Relaxed structures: Ta

One point defect at a time was put into pure Ta: Ta vacancy; H interstitial. The perfect cell has 32 atoms. Its lattice was held, and the atoms relaxed.

A neutral H interstitial in Ta (Im-3m), 32-atom cell, relaxed in PBE (Quantum ESPRESSO):
{"group": "I-42m", "cell": {"a": 9.392, "c": 13.282}, "sites": [["H", "2b", 0, 0, 0.5], ["Ta", "8i", 0.125, 0.125, 0.0624], ["Ta", "8i", 0.1253, 0.1253, 0.3113], ["Ta", "8i", 0.1253, 0.1253, 0.8129], ["Ta", "8i", 0.1292, 0.1292, 0.5652], ["Ta", "16j", 0.1239, 0.3741, 0.1878], ["Ta", "16j", 0.125, 0.3747, 0.9377]]}
